Relaxed structures: InGaP2

In InGaP2, every P atom was replaced by N, As or Bi. Each began in the structure of InGaP2, and the atoms and the lattice relaxed within its symmetry.

InGaBi2 (P-4m2), relaxed in PBEsol (VASP):
{"group": "P-4m2", "cell": {"a": 4.607, "c": 6.546}, "sites": [["Bi", "2g", 0, 0.5, 0.2336], ["Ga", "1a", 0, 0, 0], ["In", "1c", 0.5, 0.5, 0.5]]}
